In2Al5AsP6 (Cm)

In2Al5AsP6 was built from In2Al5AsSb6 (Cm; itself made from AlSb by substitution) by replacing Sb by P.

Method
Our DFT code relaxed the cell in PBEsol, with our DFT code's soft PAW datasets, plane waves to 420 eV, Gaussian smearing of 0.02 eV. That geometry also served for the hybrid HSE06@PBE (GPAW). A copy was also relaxed with the machine-learned potential PET-MAD-S 1.6.

Computing times, on virtual CPUs of a shared Intel Xeon (Granite Rapids) server
Method | k-points | One run
PBEsol (our DFT code) | 6×3×3 | 3.4 min on 1 CPU
r2SCAN (our DFT code) | 6×3×3 | 2.5 min on 1 CPU
HSE06@PBE (GPAW) | 3×2×1 | not given
PET-MAD-S 1.6 | n/a | under 1 s on 1 CPU
One run is the wall time to compute the 14-atom cell from scratch, at fixed geometry with those k-points, plus any analysis of its bands, orbitals and charges, which differs between methods.

The formation energy's elemental references include orthorhombic P.

Structure
data_In2Al5AsP6
_symmetry_space_group_name_H-M 'Cm'
_symmetry_Int_Tables_number 8
_cell_length_a 17.275
_cell_length_b 3.969
_cell_length_c 9.715
_cell_angle_alpha 90
_cell_angle_beta 111.98
_cell_angle_gamma 90
loop_
_atom_site_label
_atom_site_fract_x
_atom_site_fract_y
_atom_site_fract_z
Al1 0.9967 0 0.0047
Al2 0.712 0 0.1397
Al3 0.2913 0 0.8516
Al4 0.8591 0 0.5697
Al5 0.4259 0 0.2871
As1 0.2836 0 0.0988
In1 0.5726 0 0.725
In2 0.1421 0 0.4221
P1 0.5682 0 0.9835
P2 0.1513 0 0.687
P3 0.7223 0 0.3879
P4 0.8598 0 0.8164
P5 0.4249 0 0.5311
P6 0.9906 0 0.2452

Properties
Band gap (eV): PBEsol gives 1.38, HSE06@PBE gives 2.21
Formation energy (eV/atom): PBEsol gives −0.445, PET-MAD-S 1.6 gives −0.605
Volume per atom (Å³): PBEsol gives 22.06, PET-MAD-S 1.6 gives 22.23
Bulk modulus (GPa): PET-MAD-S 1.6 gives 73

In PBEsol the gap is indirect; the valence edge is mainly P p; the conduction edge is mainly Al p, P s and In p.

Stability
At 0 K, PET-MAD-S 1.6 finds no imaginary vibration in a supercell of 28 atoms.